Relaxed structures: Ga3Al5P8

One point defect at a time was put into Ga3Al5P8: P vacancy (site 6 of 6); P interstitial; H interstitial. The perfect cell has 32 atoms. Its lattice was held, and the atoms relaxed.

Ga3Al5P8 (Amm2), relaxed in r2SCAN:
{"group": "Amm2", "cell": {"a": 3.868, "b": 7.736, "c": 21.867}, "sites": [["Al", "2b", 0.5, 0, 0.1246], ["Al", "2b", 0.5, 0, 0.6249], ["Al", "2b", 0.5, 0, 0.8753], ["Al", "4d", 0, 0.2495, 0.2501], ["Ga", "2b", 0.5, 0, 0.3753], ["Ga", "4d", 0, 0.2498, 0.4999], ["P", "2a", 0, 0, 0.1872], ["P", "2a", 0, 0, 0.4375], ["P", "2a", 0, 0, 0.6876], ["P", "2a", 0, 0, 0.9376], ["P", "4e", 0.5, 0.2497, 0.5623], ["P", "4e", 0.5, 0.2499, 0.3127]]}

Ga3Al5P8 (Amm2), relaxed in PBEsol:
{"group": "Amm2", "cell": {"a": 3.862, "b": 7.722, "c": 21.825}, "sites": [["Al", "2b", 0.5, 0, 0.1245], ["Al", "2b", 0.5, 0, 0.6249], ["Al", "2b", 0.5, 0, 0.8753], ["Al", "4d", 0, 0.2494, 0.2502], ["Ga", "2b", 0.5, 0, 0.3754], ["Ga", "4d", 0, 0.2497, 0.4998], ["P", "2a", 0, 0, 0.1872], ["P", "2a", 0, 0, 0.4375], ["P", "2a", 0, 0, 0.6876], ["P", "2a", 0, 0, 0.9377], ["P", "4e", 0.5, 0.2495, 0.3128], ["P", "4e", 0.5, 0.2496, 0.5621]]}

Ga3Al5P8 (Amm2), relaxed in r2SCAN+D3(BJ)-ATM:
{"group": "Amm2", "cell": {"a": 3.856, "b": 7.71, "c": 21.794}, "sites": [["Al", "2b", 0.5, 0, 0.1246], ["Al", "2b", 0.5, 0, 0.6249], ["Al", "2b", 0.5, 0, 0.8753], ["Al", "4d", 0, 0.2495, 0.2501], ["Ga", "2b", 0.5, 0, 0.3753], ["Ga", "4d", 0, 0.2498, 0.4999], ["P", "2a", 0, 0, 0.1872], ["P", "2a", 0, 0, 0.4375], ["P", "2a", 0, 0, 0.6876], ["P", "2a", 0, 0, 0.9376], ["P", "4e", 0.5, 0.2496, 0.5623], ["P", "4e", 0.5, 0.2498, 0.3127]]}

A neutral P vacancy (site 6 of 6) in Ga3Al5P8 (Amm2), 32-atom cell, spin-polarized, relaxed in r2SCAN:
{"group": "Imm2", "cell": {"a": 7.736, "b": 7.737, "c": 21.867}, "sites": [["Al", "4c", 0.2369, 0, 0.7568], ["Al", "4c", 0.2492, 0.5, 0.7493], ["Al", "4d", 0, 0.238, 0.8685], ["Al", "4d", 0, 0.2505, 0.3756], ["Al", "4d", 0, 0.2547, 0.1272], ["Ga", "4c", 0.2455, 0.5, 0.9977], ["Ga", "4c", 0.2478, 0, 0.0006], ["Ga", "4d", 0, 0.2479, 0.6243], ["P", "2a", 0, 0, 0.0653], ["P", "2a", 0, 0, 0.3124], ["P", "2a", 0, 0, 0.5598], ["P", "2b", 0, 0.5, 0.0623], ["P", "2b", 0, 0.5, 0.3135], ["P", "2b", 0, 0.5, 0.5624], ["P", "2b", 0, 0.5, 0.8116], ["P", "8e", 0.2448, 0.2462, 0.9356], ["P", "8e", 0.2461, 0.2445, 0.6894]]}

A neutral P vacancy (site 6 of 6) in Ga3Al5P8 (Amm2), 32-atom cell, spin-polarized, relaxed in PBEsol:
{"group": "Imm2", "cell": {"a": 7.722, "b": 7.723, "c": 21.825}, "sites": [["Al", "4c", 0.2324, 0, 0.7582], ["Al", "4c", 0.2487, 0.5, 0.7492], ["Al", "4d", 0, 0.2338, 0.8673], ["Al", "4d", 0, 0.251, 0.3756], ["Al", "4d", 0, 0.2558, 0.1278], ["Ga", "4c", 0.2446, 0.5, 0.9972], ["Ga", "4c", 0.2474, 0, 0.0008], ["Ga", "4d", 0, 0.2474, 0.624], ["P", "2a", 0, 0, 0.066], ["P", "2a", 0, 0, 0.3124], ["P", "2a", 0, 0, 0.559], ["P", "2b", 0, 0.5, 0.0622], ["P", "2b", 0, 0.5, 0.3131], ["P", "2b", 0, 0.5, 0.5624], ["P", "2b", 0, 0.5, 0.8119], ["P", "8e", 0.2436, 0.2453, 0.9353], ["P", "8e", 0.2448, 0.243, 0.6897]]}

A neutral P vacancy (site 6 of 6) in Ga3Al5P8 (Amm2), 32-atom cell, spin-polarized, relaxed in r2SCAN+D3(BJ)-ATM:
{"group": "Imm2", "cell": {"a": 7.71, "b": 7.711, "c": 21.794}, "sites": [["Al", "4c", 0.2352, 0, 0.7574], ["Al", "4c", 0.249, 0.5, 0.7492], ["Al", "4d", 0, 0.2363, 0.868], ["Al", "4d", 0, 0.2506, 0.3756], ["Al", "4d", 0, 0.2552, 0.1274], ["Ga", "4c", 0.245, 0.5, 0.9975], ["Ga", "4c", 0.2476, 0, 0.0007], ["Ga", "4d", 0, 0.2477, 0.6242], ["P", "2a", 0, 0, 0.0657], ["P", "2a", 0, 0, 0.3124], ["P", "2a", 0, 0, 0.5594], ["P", "2b", 0, 0.5, 0.0623], ["P", "2b", 0, 0.5, 0.3134], ["P", "2b", 0, 0.5, 0.5624], ["P", "2b", 0, 0.5, 0.8116], ["P", "8e", 0.2443, 0.2458, 0.9355], ["P", "8e", 0.2457, 0.2439, 0.6895]]}

A neutral P interstitial in Ga3Al5P8 (Amm2), 32-atom cell, relaxed in r2SCAN:
33
Lattice="0 7.7361 0 7.737 0 0 -3.8685 3.868 -10.9335" pbc="T T T"
Ga 3.871 5.817 -10.914
Ga 3.86 9.627 -10.89
P 1.82 5.845 -9.718
P -1.885 5.876 -9.625
P 1.86 9.546 -9.638
P -1.962 9.676 -9.526
Al 1.635 3.817 -8.502
Al -1.921 3.94 -8.26
Al -1.933 7.747 -8.184
Al 1.903 7.67 -8.2
P 3.58 4.584 -7.668
P -0.014 3.853 -6.843
P -0.01 7.722 -6.83
P 3.86 7.721 -6.818
P 4.551 3.633 -6.058
Al 0.028 5.801 -5.475
Al -0.041 9.637 -5.462
Al 3.977 5.827 -5.393
Al 3.861 9.393 -5.192
P 1.963 5.78 -4.141
P 1.847 1.874 -4.043
P 5.906 5.875 -4.017
P 5.868 1.849 -3.947
Ga 1.891 3.866 -2.777
Ga 5.821 3.89 -2.738
Al 1.916 7.671 -2.7
Al 5.894 7.71 -2.571
P 3.827 3.922 -1.485
P 0.002 3.866 -1.362
P 3.861 7.731 -1.366
P 0.064 7.704 -1.246
Ga 3.814 2.026 -0.15
Ga 3.79 5.774 -0.04

A neutral P interstitial in Ga3Al5P8 (Amm2), 32-atom cell, relaxed in PBEsol:
33
Lattice="0 7.7221 0 7.7232 0 0 -3.8616 3.8611 -10.9127" pbc="T T T"
Ga 3.868 5.803 -10.888
Ga 3.853 9.603 -10.869
P 1.822 5.819 -9.699
P -1.872 5.861 -9.615
P 1.865 9.52 -9.613
P -1.958 9.649 -9.511
Al 1.665 3.803 -8.465
Al -1.893 3.925 -8.256
Al 1.897 7.639 -8.185
Al -1.934 7.724 -8.168
P 3.613 4.635 -7.652
P -0.002 3.842 -6.831
P -0.015 7.707 -6.818
P 3.844 7.708 -6.806
P 4.605 3.627 -6.043
Al 0.02 5.787 -5.472
Al -0.071 9.622 -5.454
Al 3.957 5.821 -5.375
Al 3.814 9.393 -5.189
P 1.948 5.764 -4.133
P 1.81 1.875 -4.027
P 5.89 5.861 -4.014
P 5.827 1.849 -3.945
Ga 1.88 3.859 -2.765
Ga 5.807 3.882 -2.739
Al 1.91 7.653 -2.697
Al 5.883 7.697 -2.564
P 3.822 3.926 -1.486
P -0.006 3.853 -1.359
P 3.853 7.719 -1.362
P 0.066 7.686 -1.237
Ga 3.815 2.029 -0.16
Ga 3.787 5.77 -0.034

A neutral P interstitial in Ga3Al5P8 (Amm2), 32-atom cell, relaxed in r2SCAN+D3(BJ)-ATM:
33
Lattice="0 7.7102 0 7.7111 0 0 -3.8555 3.8551 -10.8968" pbc="T T T"
Ga 3.857 5.798 -10.875
Ga 3.847 9.594 -10.853
P 1.81 5.822 -9.686
P -1.881 5.856 -9.589
P 1.853 9.505 -9.609
P -1.956 9.643 -9.492
Al 1.625 3.794 -8.479
Al -1.917 3.924 -8.23
Al 1.898 7.639 -8.171
Al -1.926 7.721 -8.154
P 3.559 4.576 -7.645
P -0.012 3.839 -6.818
P -0.009 7.695 -6.807
P 3.848 7.699 -6.795
P 4.539 3.627 -6.041
Al 0.029 5.781 -5.456
Al 3.967 5.812 -5.374
Al -0.04 9.604 -5.444
Al 3.852 9.365 -5.176
P 1.958 5.762 -4.129
P 1.842 1.87 -4.031
P 5.889 5.859 -4.001
P 5.85 1.844 -3.931
Ga 1.882 3.854 -2.769
Ga 5.802 3.88 -2.729
Al 1.91 7.645 -2.693
Al 5.877 7.686 -2.557
P 3.813 3.909 -1.482
P 0.002 3.852 -1.357
P 3.848 7.705 -1.361
P 0.068 7.679 -1.238
Ga 3.797 2.019 -0.151
Ga 3.774 5.753 -0.041

A neutral H interstitial in Ga3Al5P8 (Amm2), 32-atom cell, relaxed in r2SCAN:
33
Lattice="0 7.7361 0 7.737 0 0 -3.8685 3.868 -10.9335" pbc="T T T"
Ga 0 9.645 -10.914
Ga 3.868 9.661 -10.893
Ga 3.868 5.015 -10.329
P -1.928 9.655 -9.557
P 1.928 9.655 -9.557
P -1.851 5.797 -9.513
P 1.851 5.797 -9.513
Al -1.926 3.848 -8.174
Al 1.926 3.848 -8.174
Al -1.92 7.741 -8.18
Al 1.92 7.741 -8.18
P 0 3.825 -6.789
P 3.868 3.86 -6.818
P 0 7.731 -6.8
P 3.868 7.74 -6.839
Al 3.868 1.932 -5.455
Al 0 5.784 -5.459
Al 3.868 5.803 -5.481
Al 0 9.648 -5.42
P 1.944 1.92 -4.078
P 5.793 1.92 -4.078
P 1.947 5.824 -4.114
P 5.79 5.824 -4.114
Ga 1.991 3.887 -2.79
Ga 5.746 3.887 -2.79
Al 1.949 7.731 -2.711
Al 5.788 7.731 -2.711
P 0 4.023 -1.523
P 3.868 3.867 -1.371
P 0 7.679 -1.379
P 3.868 7.713 -1.343
H 0 2.809 -0.798
Ga 3.868 1.93 -0.026

A neutral H interstitial in Ga3Al5P8 (Amm2), 32-atom cell, relaxed in PBEsol:
33
Lattice="0 7.7221 0 7.7232 0 0 -3.8616 3.8611 -10.9127" pbc="T T T"
Ga 0 9.625 -10.891
Ga 3.862 9.637 -10.877
Ga 3.862 4.992 -10.295
P -1.842 5.795 -9.498
P 1.842 5.795 -9.498
P -1.926 9.645 -9.543
P 1.926 9.645 -9.543
Al -1.918 3.847 -8.16
Al 1.918 3.847 -8.16
Al -1.915 7.735 -8.165
Al 1.915 7.735 -8.165
P 0 3.815 -6.774
P 3.862 3.858 -6.813
P 0 7.717 -6.785
P 3.862 7.729 -6.827
Al 3.862 5.794 -5.471
Al 3.862 1.933 -5.448
Al 0 5.773 -5.449
Al 0 9.628 -5.404
P 1.943 1.919 -4.069
P 5.78 1.919 -4.069
P 1.943 5.812 -4.105
P 5.781 5.812 -4.105
Ga 1.987 3.879 -2.783
Ga 5.736 3.879 -2.783
Al 1.947 7.717 -2.707
Al 5.777 7.717 -2.707
P 0 4.007 -1.518
P 3.862 3.862 -1.368
P 0 7.664 -1.378
P 3.862 7.695 -1.339
H 0 2.772 -0.79
Ga 3.862 1.925 -0.035

A neutral H interstitial in Ga3Al5P8 (Amm2), 32-atom cell, relaxed in r2SCAN+D3(BJ)-ATM:
33
Lattice="0 7.7102 0 7.7111 0 0 -3.8555 3.8551 -10.8968" pbc="T T T"
Ga 0 9.612 -10.877
Ga 3.856 9.625 -10.856
Ga 3.856 4.998 -10.293
P -1.844 5.781 -9.483
P 1.844 5.781 -9.483
P -1.921 9.625 -9.525
P 1.921 9.625 -9.525
Al -1.913 7.717 -8.153
Al 1.914 7.717 -8.153
Al -1.919 3.838 -8.148
Al 1.919 3.838 -8.148
P 0 3.813 -6.767
P 3.856 3.849 -6.796
P 0 7.705 -6.777
P 3.856 7.715 -6.816
Al 3.856 5.784 -5.462
Al 3.856 1.926 -5.437
Al 0 5.764 -5.441
Al 0 9.616 -5.402
P 1.937 1.914 -4.064
P 5.774 1.914 -4.064
P 1.94 5.805 -4.099
P 5.772 5.805 -4.099
Ga 1.983 3.873 -2.78
Ga 5.728 3.873 -2.78
Al 1.942 7.705 -2.701
Al 5.769 7.705 -2.701
P 0 4.003 -1.514
P 3.856 3.855 -1.366
P 0 7.652 -1.375
P 3.856 7.686 -1.338
H 0 2.787 -0.795
Ga 3.856 1.924 -0.029
